Relaxed structures: Te2As2S

Films of Te2As2S with (010) faces were cut to different thicknesses. Each has the bulk's composition, and bare surfaces. Indices refer to the conventional cell of the ordered crystal (C2/m). The in-plane lattice was held at the bulk's, and all atoms relaxed.

The (010) surface of Te2As2S (C2/m), 3.9 Å film, relaxed in PBE (VASP):
20
Lattice="10.1244 0.1549 0 -1.5123 14.7181 0 0 0 14.9349" pbc="T T F"
Te 9.824 2.487 6.157
Te 2.929 4.673 6.232
Te 5.683 10.2 6.232
Te -1.212 12.386 6.157
As 5.689 1.557 6.506
As 2.923 13.316 6.506
S 3.589 0.736 6.855
S 5.023 14.137 6.855
As 7.968 4.225 7.014
As 0.644 10.648 7.014
As 1.4 3.289 7.921
As 7.212 11.584 7.921
S 5.779 6.778 8.08
S 2.833 8.095 8.08
As 3.679 5.957 8.429
As 4.933 8.916 8.429
Te 6.439 2.841 8.703
Te 2.173 12.032 8.703
Te -0.456 5.027 8.778
Te 9.068 9.846 8.778

The (010) surface of Te2As2S (C2/m), 5.8 Å film, relaxed in PBE (VASP):
30
Lattice="10.1244 0.1549 0 -1.5123 14.7181 0 0 0 16.8697" pbc="T T F"
Te -0.125 1.367 6.301
Te 8.737 13.506 6.301
As 7.414 4.768 6.519
As 1.198 10.105 6.519
As 3.975 2.593 6.601
Te 2.55 4.664 6.559
S 6.159 6.621 6.6
S 2.453 8.252 6.6
Te 6.062 10.209 6.559
As 4.637 12.28 6.601
S 3.055 1.375 8.435
As 0.952 2.646 8.435
Te 6.059 3.224 8.435
Te 9.211 5.268 8.435
As 4.775 6.199 8.435
As 3.837 8.674 8.435
Te -0.599 9.605 8.435
Te 2.554 11.649 8.435
As 7.66 12.227 8.435
S 5.557 13.499 8.435
As 3.975 2.593 10.269
Te 2.55 4.664 10.311
S 6.159 6.621 10.269
S 2.453 8.252 10.269
Te 6.062 10.209 10.311
As 4.637 12.28 10.269
As 7.414 4.768 10.35
As 1.198 10.105 10.35
Te -0.125 1.367 10.569
Te 8.737 13.506 10.569

The (010) surface of Te2As2S (C2/m), 7.7 Å film, relaxed in PBE (VASP):
40
Lattice="10.1244 0.1549 0 -1.5123 14.7181 0 0 0 18.8046" pbc="T T F"
Te 9.61 1.987 6.202
Te -0.998 12.886 6.202
As 7.928 4.04 6.373
Te 3.007 4.28 6.387
Te 5.606 10.593 6.387
As 0.684 10.833 6.373
As 4.576 2.139 6.778
As 4.036 12.734 6.778
S 6.662 6.804 7.119
S 1.95 8.069 7.119
Te -0.49 5.348 7.683
Te 9.102 9.525 7.683
As 1.1 3.164 7.865
As 7.512 11.709 7.865
S 3.287 0.987 8.194
S 5.325 13.886 8.194
As 5.326 5.801 8.446
As 3.286 9.072 8.446
Te 6.462 3.164 8.504
Te 2.15 11.709 8.504
Te 2.906 4.349 10.3
Te 5.706 10.524 10.3
As 4.042 1.713 10.359
As 4.57 13.16 10.359
S 6.081 6.527 10.61
S 2.531 8.346 10.61
As 8.268 4.35 10.94
As 0.344 10.523 10.94
Te 9.858 2.166 11.122
Te -1.246 12.707 11.122
S 2.706 0.71 11.686
S 5.906 14.163 11.686
As 4.792 5.375 12.027
As 3.82 9.498 12.027
Te 6.362 3.234 12.418
As 1.44 3.474 12.431
As 7.172 11.399 12.431
Te 2.25 11.639 12.418
Te -0.242 5.526 12.603
Te 8.854 9.347 12.603
